Relaxed structures from a DFT study of interstitial P in HfO2 (Pca21)

They can include metastable forms and reference structures, such as a clean host or a free molecule. Learned potentials proposed many of the starting structures, and made any amorphous part.

A periodic cell (Hf32O64P, charge +4, atomic moments summing to 0.7 μB), relaxed in r2SCAN:
97
Lattice="10.4923 0 0 5.2462 -10.0601 0 5.2462 0 -10.1175" pbc="T T T"
Hf 10.56 -8.924 -10.056
Hf 18.591 -6.157 -10.1
Hf 15.928 -3.892 -10.111
Hf 10.609 -3.778 -10.108
Hf 7.931 -1.277 -10.085
Hf 13.345 -1.26 -10.106
Hf 16.367 -8.942 -10.043
P 13.763 -8.483 -9.966
O 14.616 -9.678 -8.913
O 17.168 -5.221 -8.864
O 14.51 -4.895 -8.868
O 9.282 -4.819 -8.851
O 19.787 -9.91 -8.803
O 11.86 -5.145 -8.824
O 6.606 -0.283 -8.787
O 12.015 -0.203 -8.803
O 13.701 -7.363 -8.597
O 11.161 -7.907 -8.296
O 16.547 -7.868 -8.27
O 8.598 -7.218 -8.328
O 5.963 -2.894 -8.323
O 11.193 -2.812 -8.315
O 13.844 -2.229 -8.312
O 8.576 -2.128 -8.329
Hf 10.292 -6.214 -7.561
Hf 15.623 -6.201 -7.59
Hf 7.706 -3.855 -7.58
Hf 12.785 -8.967 -7.458
Hf 18.261 -8.874 -7.472
Hf 12.92 -3.83 -7.522
Hf 5.057 -1.243 -7.548
Hf 10.328 -1.182 -7.54
O 14.325 -4.88 -6.355
O 14.265 -9.925 -6.348
O 6.449 -5.254 -6.346
O 11.69 -5.231 -6.318
O 9.061 -4.865 -6.324
O 6.39 -0.206 -6.272
O 11.666 -0.18 -6.316
O 9.061 -9.92 -6.239
O 14.949 -7.273 -5.931
O 12.333 -7.895 -5.761
O 9.738 -7.242 -5.787
O 7.138 -2.881 -5.793
O 12.38 -2.868 -5.769
O 4.503 -2.226 -5.758
O 9.767 -2.197 -5.81
O 7.143 -7.914 -5.7
Hf 15.851 -8.899 -5.088
Hf 13.275 -6.216 -5.079
Hf 5.399 -3.899 -5.079
Hf 10.633 -3.868 -5.067
Hf 10.608 -8.899 -4.985
Hf 8.028 -6.211 -5.043
Hf 8.016 -1.216 -5.045
Hf 13.269 -1.224 -5.016
O 14.517 -9.892 -3.803
O 11.865 -5.261 -3.808
O 6.636 -5.228 -3.801
O 14.49 -4.851 -3.82
O 9.264 -4.848 -3.815
O 6.646 -0.207 -3.792
O 11.857 -0.227 -3.817
O 9.248 -9.895 -3.688
O 5.939 -7.881 -3.269
O 13.844 -7.227 -3.313
O 5.957 -2.87 -3.272
O 11.192 -2.879 -3.259
O 8.577 -2.184 -3.252
O 11.198 -7.916 -3.195
O 8.603 -7.212 -3.23
O 3.33 -2.189 -3.21
Hf 7.62 -8.899 -2.68
Hf 12.994 -8.921 -2.586
Hf 10.361 -6.176 -2.622
Hf 7.695 -3.86 -2.573
Hf 12.921 -3.886 -2.564
Hf 5.115 -1.244 -2.552
Hf 5.049 -6.198 -2.541
Hf 10.322 -1.186 -2.524
O 11.684 -5.285 -1.263
O 6.42 -5.173 -1.276
O 9.122 -4.885 -1.311
O 3.83 -4.81 -1.274
O 6.507 -0.255 -1.278
O 1.181 -0.108 -1.257
O 14.312 -9.895 -1.245
O 8.894 -9.632 -1.077
O 12.508 -7.851 -0.775
O 7.277 -7.761 -0.72
O 4.602 -7.2 -0.729
O 1.901 -2.898 -0.748
O 7.175 -2.914 -0.712
O 9.81 -2.205 -0.724
O 4.514 -2.058 -0.712
O 9.678 -7.465 -0.451
Hf 7.919 -5.862 -0.01

A periodic cell (Hf32O64P, charge +1), relaxed in r2SCAN:
97
Lattice="10.4923 0 0 5.2462 -10.0601 0 5.2462 0 -10.1175" pbc="T T T"
Hf 15.983 -8.848 -10.089
Hf 10.608 -8.927 -10.021
Hf 8.051 -1.173 -10.032
P 13.613 -8.424 -9.719
O 11.922 -5.205 -8.872
O 17.172 -5.238 -8.877
O 9.302 -4.864 -8.865
O 14.537 -4.815 -8.865
O 19.752 -9.88 -8.83
O 6.524 -0.434 -8.752
O 11.966 -0.158 -8.84
O 9.435 -0.018 -8.759
O 13.729 -7.261 -8.471
O 16.432 -7.872 -8.296
O 8.571 -7.219 -8.329
O 11.197 -2.883 -8.324
O 8.573 -2.248 -8.281
O 13.789 -2.191 -8.308
O 11.147 -7.957 -8.247
O 5.917 -2.963 -8.233
Hf 18.197 -8.889 -7.558
Hf 10.311 -6.22 -7.587
Hf 15.612 -6.175 -7.6
Hf 7.702 -3.889 -7.57
Hf 12.926 -3.857 -7.563
Hf 5.013 -1.252 -7.571
Hf 12.794 -9.069 -7.48
Hf 10.364 -1.264 -7.495
O 14.313 -4.879 -6.35
O 9.048 -9.908 -6.315
O 14.273 -9.92 -6.27
O 6.444 -5.256 -6.337
O 11.695 -5.238 -6.334
O 9.079 -4.875 -6.332
O 6.389 -0.24 -6.26
O 11.674 -0.179 -6.299
O 14.995 -7.238 -5.869
O 12.374 -7.904 -5.774
O 9.762 -7.225 -5.797
O 12.366 -2.847 -5.81
O 4.496 -2.222 -5.764
O 7.148 -7.901 -5.745
O 7.168 -2.899 -5.735
O 9.759 -2.209 -5.721
Hf 15.872 -8.888 -5.06
Hf 13.283 -6.224 -5.068
Hf 5.409 -3.878 -5.068
Hf 13.272 -1.197 -5.052
Hf 10.64 -8.876 -5.025
Hf 8.044 -6.22 -5.047
Hf 10.658 -3.882 -5.039
Hf 8.027 -1.204 -4.997
O 9.264 -9.865 -3.804
O 14.543 -9.866 -3.761
O 6.644 -5.224 -3.816
O 11.927 -5.198 -3.817
O 9.262 -4.83 -3.815
O 14.528 -4.85 -3.813
O 6.652 -0.175 -3.773
O 11.896 -0.209 -3.79
O 5.982 -7.881 -3.25
O 11.214 -7.867 -3.254
O 8.612 -7.202 -3.259
O 13.857 -7.213 -3.281
O 5.947 -2.837 -3.273
O 3.335 -2.166 -3.265
O 11.2 -2.849 -3.235
O 8.588 -2.122 -3.189
Hf 7.717 -8.916 -2.639
Hf 7.675 -3.803 -2.6
Hf 12.957 -8.89 -2.526
Hf 5.084 -6.205 -2.543
Hf 10.375 -6.164 -2.544
Hf 12.963 -3.846 -2.538
Hf 5.067 -1.165 -2.513
Hf 10.349 -1.149 -2.478
O 9.033 -9.915 -1.322
O 6.495 -5.166 -1.313
O 11.775 -5.15 -1.292
O 3.873 -4.841 -1.282
O 9.164 -4.608 -1.341
O 6.459 -0.191 -1.262
O 14.315 -9.852 -1.241
O 1.219 -0.037 -1.232
O 12.438 -7.847 -0.76
O 7.358 -7.68 -0.72
O 4.626 -7.211 -0.712
O 9.906 -6.912 -0.732
O 7.173 -2.866 -0.718
O 1.932 -2.798 -0.727
O 4.534 -2.174 -0.728
O 9.846 -2.086 -0.643
Hf 8.105 -5.805 -0.112
Hf 13.319 -6.19 -0.014
Hf 5.398 -3.833 -0.008
Hf 10.734 -3.8 -0.006
Hf 8.025 -1.165 0

A periodic cell (Hf32O64P, atomic moments summing to 0.8 μB), relaxed in r2SCAN:
97
Lattice="10.4923 0 0 5.2462 -10.0601 0 5.2462 0 -10.1175" pbc="T T T"
Hf 18.525 -6.196 -10.087
Hf 10.657 -3.836 -10.091
Hf 8.057 -1.139 -10.098
Hf 13.29 -1.143 -10.107
O 19.805 -9.864 -8.876
O 17.145 -5.176 -8.897
O 14.506 -4.772 -8.904
O 11.9 -0.176 -8.861
O 14.542 -9.831 -8.842
O 11.909 -5.199 -8.834
O 9.281 -4.814 -8.829
O 6.681 -0.158 -8.836
O 16.497 -7.838 -8.363
O 11.213 -7.875 -8.28
O 8.584 -7.179 -8.283
O 13.838 -7.162 -8.337
O 11.2 -2.85 -8.286
O 5.96 -2.84 -8.319
O 8.581 -2.14 -8.295
O 13.825 -2.141 -8.296
Hf 15.568 -6.132 -7.777
Hf 18.245 -8.896 -7.608
Hf 12.971 -8.844 -7.577
Hf 10.33 -6.181 -7.575
Hf 7.714 -3.827 -7.582
Hf 12.943 -3.826 -7.565
Hf 5.106 -1.153 -7.59
Hf 10.323 -1.16 -7.601
O 9.152 -9.902 -6.355
O 6.448 -5.177 -6.441
O 14.312 -4.886 -6.357
O 14.376 -9.866 -6.317
O 11.69 -5.191 -6.309
O 9.069 -4.839 -6.312
O 11.753 -0.282 -6.336
O 6.505 -0.166 -6.323
O 15.107 -7.327 -6.001
O 7.347 -8.099 -5.803
O 12.477 -7.84 -5.75
O 9.832 -7.197 -5.772
O 7.158 -2.848 -5.776
O 4.542 -2.186 -5.788
O 9.788 -2.162 -5.782
O 12.434 -2.874 -5.732
Hf 10.696 -8.88 -5.058
Hf 10.641 -3.845 -5.05
Hf 8.043 -1.171 -5.067
Hf 13.342 -1.179 -5.061
Hf 16.009 -9.063 -5.033
Hf 8.079 -6.262 -5.037
Hf 13.253 -6.105 -4.99
Hf 5.395 -3.841 -5.002
P 16.039 -6.485 -4.878
O 14.543 -9.862 -3.805
O 9.303 -9.84 -3.812
O 11.872 -5.199 -3.79
O 9.302 -4.847 -3.792
O 6.681 -0.161 -3.799
O 11.921 -0.208 -3.792
O 6.735 -5.092 -3.742
O 14.388 -4.603 -3.697
O 8.585 -2.139 -3.255
O 11.183 -7.877 -3.24
O 8.547 -7.193 -3.226
O 13.76 -7.142 -3.209
O 5.952 -2.794 -3.234
O 11.177 -2.834 -3.231
O 3.302 -2.067 -3.188
O 5.882 -8.053 -2.879
Hf 7.702 -8.88 -2.477
Hf 12.942 -8.87 -2.524
Hf 10.325 -6.18 -2.516
Hf 7.721 -3.787 -2.494
Hf 12.913 -3.788 -2.505
Hf 5.074 -1.133 -2.517
Hf 10.323 -1.143 -2.507
Hf 4.994 -6.179 -2.434
O 14.335 -9.847 -1.271
O 11.69 -5.177 -1.278
O 9.073 -4.818 -1.28
O 6.472 -0.162 -1.268
O 9.104 -9.839 -1.246
O 6.442 -5.197 -1.241
O 3.807 -4.831 -1.218
O 1.244 -0.222 -1.235
O 12.415 -7.863 -0.735
O 9.802 -7.152 -0.694
O 1.925 -2.825 -0.68
O 7.162 -2.833 -0.689
O 4.55 -2.146 -0.698
O 9.771 -2.148 -0.733
O 7.219 -7.906 -0.628
O 4.529 -7.174 -0.638
Hf 5.452 -8.87 -0.009
Hf 10.677 -8.857 -0.003
Hf 8.018 -6.166 -0.014
Hf 10.674 -3.805 -0.022

A periodic cell (Hf32O64P, charge -1), relaxed in r2SCAN:
97
Lattice="10.4923 0 0 5.2462 -10.0601 0 5.2462 0 -10.1175" pbc="T T T"
Hf 18.514 -6.221 -10.086
Hf 10.666 -3.876 -10.113
O 19.684 -9.718 -8.951
O 14.489 -4.973 -9.031
O 14.485 -9.897 -8.889
O 11.9 -5.24 -8.853
O 17.14 -5.142 -8.874
O 6.627 -0.156 -8.936
O 11.832 -0.156 -8.92
O 9.284 -4.856 -8.845
O 5.89 -2.675 -8.506
O 13.691 -1.975 -8.438
O 11.17 -7.917 -8.328
O 16.434 -7.841 -8.328
O 8.537 -7.17 -8.269
O 13.812 -7.225 -8.315
O 11.182 -2.867 -8.302
O 8.502 -2.202 -8.267
Hf 5.022 -0.912 -7.754
Hf 12.953 -8.884 -7.634
Hf 18.106 -8.872 -7.613
Hf 10.341 -6.209 -7.605
Hf 12.985 -3.809 -7.611
Hf 10.295 -1.188 -7.622
Hf 15.563 -6.117 -7.544
Hf 7.7 -3.929 -7.496
P 15.454 -3.398 -7.256
O 9.072 -9.973 -6.368
O 14.304 -9.892 -6.364
O 6.433 -0.241 -6.392
O 11.669 -0.203 -6.38
O 6.609 -5.461 -6.264
O 11.694 -5.223 -6.334
O 9.125 -4.859 -6.336
O 14.241 -4.966 -6.222
O 12.393 -7.939 -5.809
O 15.025 -7.253 -5.776
O 9.793 -7.25 -5.793
O 12.502 -2.861 -5.771
O 9.829 -2.173 -5.781
O 7.205 -8.007 -5.724
O 7.277 -2.95 -5.641
Hf 10.651 -8.951 -5.085
Hf 15.897 -8.911 -5.084
Hf 8.063 -6.26 -5.059
Hf 10.679 -3.879 -5.073
Hf 8.05 -1.181 -5.08
Hf 13.248 -6.28 -5.028
Hf 13.283 -1.179 -4.977
Hf 5.492 -3.83 -4.877
O 4.661 -1.959 -4.782
O 6.646 -0.204 -3.851
O 14.505 -9.891 -3.838
O 9.197 -9.752 -3.799
O 6.678 -5.238 -3.761
O 11.897 -5.243 -3.806
O 9.299 -4.876 -3.841
O 11.86 -0.211 -3.824
O 14.513 -4.825 -3.732
O 11.202 -7.905 -3.312
O 11.157 -2.911 -3.255
O 8.552 -2.171 -3.26
O 5.924 -7.91 -3.236
O 8.548 -7.194 -3.211
O 13.815 -7.224 -3.229
O 5.975 -2.973 -2.979
O 3.102 -2.055 -2.944
Hf 12.917 -8.918 -2.554
Hf 10.31 -6.249 -2.57
Hf 4.99 -1.236 -2.648
Hf 10.307 -1.197 -2.567
Hf 7.68 -8.909 -2.545
Hf 5.067 -6.207 -2.516
Hf 7.735 -3.873 -2.507
Hf 12.928 -3.89 -2.504
O 9.068 -9.893 -1.288
O 14.332 -9.872 -1.331
O 11.696 -5.274 -1.295
O 9.096 -4.887 -1.332
O 1.196 -0.228 -1.308
O 6.413 -0.206 -1.35
O 6.464 -5.268 -1.25
O 3.813 -4.859 -1.233
O 9.77 -7.234 -0.767
O 9.748 -2.205 -0.799
O 7.155 -7.935 -0.732
O 12.4 -7.912 -0.738
O 4.526 -7.187 -0.71
O 7.198 -2.926 -0.658
O 12.369 -2.926 -0.688
O 4.544 -2.178 -0.667
Hf 5.418 -8.872 -0.083
Hf 10.619 -3.921 -0.132
Hf 2.791 -1.224 -0.054
Hf 7.969 -1.161 -0.085
Hf 10.626 -8.914 -0.04
Hf 8.019 -6.231 -0.021

A periodic cell (Hf32O64P, charge -1), relaxed in r2SCAN:
97
Lattice="10.4923 0 0 5.2462 -10.0601 0 5.2462 0 -10.1175" pbc="T T T"
Hf 13.311 -6.189 -10.058
Hf 10.686 -3.818 -10.083
Hf 15.88 -3.78 -10.011
O 14.802 -5.223 -8.968
P 13.81 -2.677 -9.004
O 11.875 -0.214 -8.959
O 14.496 -9.862 -8.906
O 19.715 -9.912 -8.934
O 9.319 -4.844 -8.854
O 6.623 -0.202 -8.898
O 11.891 -5.295 -8.782
O 17.271 -5.178 -8.823
O 16.448 -7.931 -8.356
O 11.157 -7.942 -8.29
O 13.808 -7.268 -8.27
O 8.564 -7.228 -8.328
O 8.545 -2.142 -8.319
O 5.979 -2.872 -8.154
O 11.087 -2.901 -8.189
Hf 18.192 -8.937 -7.656
Hf 12.931 -8.907 -7.614
Hf 10.281 -6.245 -7.6
Hf 7.745 -3.853 -7.564
Hf 5.11 -1.135 -7.553
Hf 10.292 -1.149 -7.628
Hf 15.641 -6.284 -7.54
O 13.777 -2.124 -7.378
Hf 12.721 -3.937 -7.308
O 14.348 -9.863 -6.386
O 9.125 -9.805 -6.358
O 6.483 -0.184 -6.358
O 11.73 -0.213 -6.392
O 6.457 -5.228 -6.302
O 9.058 -4.864 -6.304
O 14.297 -4.859 -6.335
O 11.596 -5.294 -6.223
O 17.622 -7.88 -5.854
O 12.409 -7.906 -5.76
O 9.746 -7.21 -5.778
O 9.787 -2.15 -5.79
O 15.009 -7.214 -5.728
O 7.205 -2.887 -5.735
O 12.343 -2.948 -5.513
O 4.705 -2.029 -5.479
Hf 10.639 -8.881 -5.081
Hf 15.923 -8.898 -5.091
Hf 8.01 -6.225 -5.058
Hf 8.031 -1.157 -5.099
Hf 13.324 -1.197 -5.116
Hf 13.274 -6.216 -5.02
Hf 5.431 -3.853 -5.04
Hf 10.564 -3.847 -4.969
O 14.489 -9.83 -3.886
O 6.633 -0.174 -3.852
O 11.914 -0.177 -3.869
O 9.252 -9.855 -3.822
O 6.642 -5.223 -3.773
O 11.878 -5.22 -3.755
O 9.236 -4.849 -3.765
O 14.511 -4.823 -3.796
O 5.933 -7.878 -3.267
O 11.173 -7.835 -3.296
O 8.55 -7.203 -3.27
O 8.55 -2.137 -3.328
O 13.816 -7.138 -3.219
O 5.914 -2.901 -3.243
O 11.136 -2.885 -3.191
O 3.258 -2.14 -3.196
Hf 12.893 -8.805 -2.634
Hf 5.03 -1.208 -2.593
Hf 10.325 -1.135 -2.619
Hf 7.689 -8.881 -2.549
Hf 5.091 -6.162 -2.507
Hf 10.292 -6.165 -2.498
Hf 12.897 -3.853 -2.507
Hf 7.685 -3.814 -2.525
O 14.387 -9.688 -1.419
O 6.359 -0.068 -1.408
O 9.045 -9.882 -1.304
O 3.831 -4.801 -1.263
O 1.205 -0.172 -1.317
O 6.456 -5.164 -1.221
O 11.687 -5.234 -1.24
O 9.035 -4.808 -1.242
O 9.756 -2.099 -0.957
O 7.053 -2.69 -0.929
O 9.741 -7.242 -0.797
O 7.156 -7.88 -0.716
O 12.415 -7.891 -0.736
O 4.567 -7.143 -0.696
O 1.886 -2.852 -0.681
O 4.525 -2.156 -0.705
Hf 7.96 -0.907 -0.321
Hf 10.607 -8.871 -0.052
Hf 5.421 -8.867 -0.037
Hf 13.277 -6.172 -0.012
Hf 2.775 -1.164 -0.036

A periodic cell (Hf64O128P, charge -3), relaxed in r2SCAN:
193
Lattice="0 10.0601 10.1175 0 10.0601 -10.1175 -10.4923 10.0601 0" pbc="T T T"
O -1.215 10.288 -8.865
O -3.84 14.888 -8.853
O -6.45 15.281 -8.871
O -9.205 19.711 -8.741
O -1.974 12.982 -8.213
O -7.192 17.915 -8.205
Hf -0.204 8.877 -7.557
Hf -2.779 11.226 -7.594
Hf -5.408 13.921 -7.612
Hf -8.059 16.26 -7.57
O -1.447 10.235 -6.287
O -4.039 14.906 -6.33
O -6.658 15.272 -6.348
O -9.36 19.944 -6.183
O -3.302 12.23 -5.78
O -5.929 12.918 -5.828
O -3.348 17.291 -5.813
O -0.721 7.863 -5.726
O -0.687 12.963 -5.662
O -8.576 17.248 -5.727
O -5.975 17.942 -5.701
O -8.609 22.211 -5.23
Hf -5.068 11.237 -5.092
Hf -7.7 13.902 -5.093
Hf -5.068 16.26 -5.058
Hf -2.466 8.858 -5.033
Hf -2.454 13.907 -5.034
Hf -10.334 16.231 -5.026
Hf -7.718 18.946 -5.037
Hf -10.424 21.303 -4.902
O -6.446 10.241 -3.888
O -1.156 5.165 -3.762
O -3.84 9.874 -3.799
O -9.026 14.891 -3.787
O -3.81 14.941 -3.812
O -6.457 15.303 -3.842
O -1.206 15.288 -3.776
O -3.817 19.912 -3.777
O -6.46 20.321 -3.808
O -9.059 24.97 -3.772
O -1.262 10.216 -3.734
O -9.112 19.892 -3.724
O -7.1 12.883 -3.39
O -4.504 12.252 -3.314
O -1.897 17.951 -3.257
O -1.908 7.857 -3.229
O -1.93 12.924 -3.215
O -9.796 17.272 -3.247
O -4.535 17.274 -3.246
O -7.169 17.994 -3.227
O -7.182 23.014 -3.119
O -9.903 22.216 -3.02
Hf -8.046 11.238 -2.631
Hf -5.393 13.931 -2.606
Hf -8.056 16.313 -2.571
Hf -2.762 6.168 -2.498
Hf -5.434 8.885 -2.547
Hf -0.17 8.88 -2.494
Hf -2.834 11.232 -2.497
Hf -0.169 13.945 -2.49
Hf -2.781 16.287 -2.515
Hf -5.413 18.956 -2.516
Hf -8.063 21.307 -2.526
Hf -0.038 3.684 -2.395
O -6.672 10.19 -1.442
O -4.046 9.866 -1.259
O -8.884 12.675 -1.347
O -4.014 14.93 -1.296
O -9.322 15.084 -1.302
O -1.402 15.299 -1.261
O -6.622 15.386 -1.342
O -4.045 19.926 -1.255
O -6.665 20.314 -1.284
O -1.416 5.171 -1.228
O -1.42 10.268 -1.242
O -9.283 19.924 -1.234
O -9.277 24.984 -1.244
O -6.006 7.774 -0.863
O -5.9 13.017 -0.91
O -3.311 7.197 -0.7
O -0.705 7.894 -0.709
O -3.344 12.263 -0.721
O -0.7 12.957 -0.665
O -8.57 17.297 -0.713
O -3.323 17.27 -0.71
O -0.697 17.946 -0.712
O -5.923 17.96 -0.702
O -8.542 22.275 -0.669
O -3.295 22.265 -0.679
O -5.913 22.986 -0.684
O -8.578 27.374 -0.687
O -0.694 2.832 -0.538
Hf -7.753 14.044 -0.203
Hf -2.454 3.834 0.035
Hf -5.088 6.208 -0.038
Hf -2.46 8.917 0.017
Hf -5.113 11.282 0.043
Hf -2.461 13.941 -0.011
Hf -5.063 16.242 0
Hf -10.35 16.292 0.018
Hf -7.678 18.944 0.001
Hf -2.429 18.969 0.005
Hf -10.312 21.304 -0.009
Hf -5.063 21.293 0.001
Hf -7.682 23.975 -0.002
Hf -10.293 26.354 0.029
Hf -7.664 8.996 0.088
Hf -10.064 11.301 0.186
P -7.537 11.758 0.715
O -5.955 9.666 0.969
O -9.11 14.826 1.227
O -3.832 14.911 1.248
O -6.487 15.125 1.236
O -6.43 20.284 1.241
O -1.231 5.249 1.289
O -3.629 9.986 1.297
O -1.109 10.23 1.269
O -1.219 15.282 1.264
O -9.039 19.916 1.261
O -3.826 19.916 1.264
O -9.072 24.937 1.266
O -4.514 7.181 1.783
O -1.896 7.873 1.812
O -1.943 12.931 1.789
O -9.76 17.228 1.812
O -4.544 17.233 1.811
O -7.144 17.884 1.81
O -1.925 17.95 1.816
O -9.791 22.289 1.808
O -4.539 22.274 1.814
O -7.145 22.975 1.793
O -4.641 12.241 1.907
O -9.849 27.236 1.894
O -9.971 12.154 2.156
Hf -2.791 6.187 2.52
Hf -0.143 8.856 2.513
Hf -0.172 13.92 2.511
Hf -8.032 16.186 2.533
Hf -2.791 16.24 2.521
Hf -5.405 18.932 2.522
Hf -8.022 21.292 2.493
Hf -0.215 3.904 2.588
Hf -5.34 8.804 2.604
Hf -2.747 11.272 2.578
Hf -5.473 13.913 2.688
Hf -8.206 11.391 2.975
O -7.415 13.292 3.028
O -6.652 20.311 3.732
O -1.433 5.224 3.821
O -4.009 9.877 3.822
O -1.401 10.211 3.765
O -6.651 10.262 3.751
O -9.31 14.947 3.815
O -4.002 14.89 3.799
O -1.41 15.267 3.807
O -6.559 15.474 3.84
O -9.258 19.904 3.757
O -4.034 19.936 3.779
O -9.303 24.939 3.806
O -0.698 7.876 4.341
O -0.727 12.877 4.262
O -8.57 17.266 4.321
O -3.321 17.26 4.316
O -8.557 22.281 4.259
O -3.267 12.206 4.42
O -5.893 18.007 4.358
O -5.738 13.045 4.704
Hf -7.669 18.938 5.016
Hf -10.317 21.264 4.967
Hf -2.429 8.881 5.061
Hf -5.019 11.233 5.128
Hf -7.626 13.937 5.063
Hf -2.396 13.914 5.114
Hf -10.298 16.282 5.11
Hf -5.045 16.288 5.086
O -1.19 10.243 6.287
O -3.794 14.887 6.334
O -6.435 15.288 6.344
O -9.07 19.902 6.298
O -9.798 22.286 6.614
O -7.152 17.925 6.786
O -1.865 12.896 6.95
O -9.778 17.276 6.903
O -4.496 17.251 6.87
O -4.52 12.178 6.975
Hf -0.155 8.929 7.619
Hf -2.765 11.211 7.616
Hf -5.419 13.898 7.579
Hf -8.013 16.302 7.63
O -1.446 10.187 8.81
O -6.661 15.242 8.847
O -4.042 14.896 8.85
O -9.28 20.045 8.86

A periodic cell (Hf64O128P, charge -1), relaxed in r2SCAN:
193
Lattice="0 10.0601 10.1175 0 10.0601 -10.1175 -10.4923 10.0601 0" pbc="T T T"
O -9.393 19.468 -9.176
O -1.408 10.29 -8.942
O -3.848 14.882 -8.857
O -6.464 15.278 -8.854
O -7.163 17.938 -8.3
O -1.973 12.959 -8.223
Hf -0.161 8.958 -7.645
Hf -2.828 11.214 -7.607
Hf -5.432 13.91 -7.586
Hf -8.063 16.249 -7.573
O -9.133 19.919 -6.374
O -1.412 10.245 -6.345
O -4.043 14.888 -6.32
O -6.673 15.237 -6.326
O -6.447 20.151 -6.152
O -0.686 7.915 -5.756
O -5.95 12.904 -5.779
O -3.337 17.258 -5.783
O -5.964 17.847 -5.802
O -3.316 12.216 -5.739
O -8.555 17.217 -5.737
O -0.702 13.027 -5.567
O -8.436 22.235 -5.407
Hf -2.43 8.899 -5.061
Hf -5.07 11.233 -5.054
Hf -7.713 13.905 -5.057
Hf -10.328 16.276 -5.073
Hf -10.3 21.308 -5.099
Hf -2.485 13.909 -5.002
Hf -5.078 16.227 -5.043
Hf -7.702 18.889 -5.023
O -1.217 5.224 -3.804
O -3.832 9.867 -3.795
O -6.448 10.227 -3.797
O -1.209 10.274 -3.821
O -9.083 14.903 -3.796
O -3.85 14.905 -3.767
O -6.466 15.274 -3.784
O -1.218 15.294 -3.771
O -9.1 19.917 -3.814
O -3.79 19.953 -3.774
O -9.081 24.973 -3.763
O -6.449 20.316 -3.735
O -7.164 12.906 -3.278
O -9.805 17.265 -3.251
O -1.933 17.926 -3.282
O -1.926 7.899 -3.24
O -4.566 12.227 -3.233
O -1.978 12.951 -3.164
O -4.554 17.274 -3.249
O -7.175 17.937 -3.225
O -9.834 22.27 -3.174
O -7.142 23.024 -3.179
Hf -0.203 3.826 -2.562
Hf -8.047 11.206 -2.584
Hf -8.062 21.308 -2.557
Hf -2.781 6.203 -2.518
Hf -5.422 8.876 -2.51
Hf -0.18 8.899 -2.545
Hf -2.815 11.229 -2.524
Hf -5.464 13.901 -2.499
Hf -0.2 13.911 -2.507
Hf -8.073 16.251 -2.524
Hf -2.806 16.265 -2.515
Hf -5.428 18.944 -2.497
O -1.421 5.196 -1.255
O -4.046 9.867 -1.262
O -1.426 10.253 -1.282
O -9.351 14.882 -1.256
O -4.077 14.893 -1.255
O -6.728 15.257 -1.253
O -1.449 15.265 -1.255
O -9.292 19.942 -1.29
O -4.057 19.946 -1.265
O -6.688 20.319 -1.251
O -6.66 10.243 -1.244
O -9.313 24.972 -1.25
O -0.903 2.694 -0.982
O -8.588 12.199 -0.854
O -0.743 17.901 -0.768
O -3.33 7.198 -0.715
O -5.949 7.86 -0.727
O -0.715 7.905 -0.711
O -3.365 12.216 -0.697
O -5.999 12.915 -0.702
O -0.725 12.924 -0.691
O -8.603 17.286 -0.748
O -3.363 17.253 -0.729
O -5.973 17.956 -0.711
O -8.581 22.294 -0.716
O -3.379 22.294 -0.689
O -5.953 22.993 -0.693
O -8.575 27.306 -0.702
Hf -10.342 11.149 -0.109
Hf -2.431 3.838 0.018
Hf -5.079 6.184 -0.002
Hf -7.717 8.882 0.034
Hf -2.461 8.889 -0.007
Hf -5.111 11.232 -0.001
Hf -7.827 13.887 0.001
Hf -2.467 13.907 -0.003
Hf -10.313 16.288 0.032
Hf -5.101 16.269 -0.008
Hf -2.488 18.943 -0.013
Hf -7.731 18.963 -0.013
Hf -10.328 21.297 -0.017
Hf -5.114 21.287 0.007
Hf -7.712 23.975 0.005
Hf -10.338 26.344 0.04
O -9.948 12.936 1.044
O -1.243 10.266 1.24
O -8.975 15.129 1.246
O -9.11 19.944 1.232
O -1.234 5.254 1.274
O -3.87 9.863 1.265
O -3.826 14.916 1.262
O -1.23 15.265 1.254
O -6.416 15.355 1.279
O -3.92 19.894 1.255
O -6.502 20.325 1.265
O -9.08 24.936 1.267
O -6.497 10.277 1.365
O -4.543 7.174 1.8
O -1.946 7.905 1.82
O -4.587 12.236 1.809
O -1.95 12.923 1.817
O -7.151 13.065 1.776
O -9.797 17.319 1.842
O -4.535 17.269 1.816
O -7.175 17.986 1.805
O -1.901 17.954 1.779
O -9.806 22.286 1.802
O -4.567 22.267 1.829
O -7.175 22.979 1.807
O -9.843 27.214 1.93
P -9.723 11.741 2.246
Hf -2.816 6.205 2.526
Hf -5.401 8.824 2.548
Hf -0.191 8.916 2.515
Hf -2.815 11.233 2.517
Hf -0.176 13.919 2.518
Hf -5.376 14.012 2.475
Hf -2.778 16.298 2.518
Hf -5.429 18.961 2.517
Hf -8.053 21.291 2.515
Hf -7.997 16.313 2.554
Hf -0.267 3.943 2.66
Hf -7.417 11.509 2.958
O -9.279 19.926 3.748
O -1.441 5.263 3.826
O -3.972 9.836 3.8
O -1.411 10.27 3.776
O -9.263 14.89 3.822
O -4.036 14.906 3.798
O -6.624 15.249 3.814
O -1.413 15.301 3.777
O -4.036 19.93 3.788
O -6.658 20.308 3.789
O -9.294 24.938 3.798
O -6.055 12.742 4.158
O -0.694 7.904 4.348
O -3.365 12.249 4.317
O -0.72 12.923 4.305
O -3.314 17.268 4.337
O -5.953 17.93 4.323
O -8.575 22.286 4.31
O -8.572 17.25 4.378
Hf -2.435 8.877 5.048
Hf -2.448 13.934 5.025
Hf -7.691 18.948 5.048
Hf -10.323 21.293 5.023
Hf -4.973 11.178 5.132
Hf -10.328 16.282 5.09
Hf -5.05 16.283 5.07
Hf -7.693 13.991 5.157
O -9.082 19.923 6.24
O -1.196 10.247 6.303
O -3.823 14.91 6.321
O -6.434 15.281 6.33
O -1.94 12.909 6.752
O -9.78 22.302 6.786
O -4.53 12.251 6.878
O -9.786 17.254 6.872
O -4.536 17.262 6.873
O -7.168 17.943 6.872
Hf -0.193 8.868 7.553
Hf -2.751 11.288 7.636
Hf -5.405 13.923 7.627
Hf -8.051 16.287 7.634
O -9.282 19.939 8.699
O -1.437 10.163 8.805
O -4.022 14.897 8.861
O -6.661 15.277 8.855
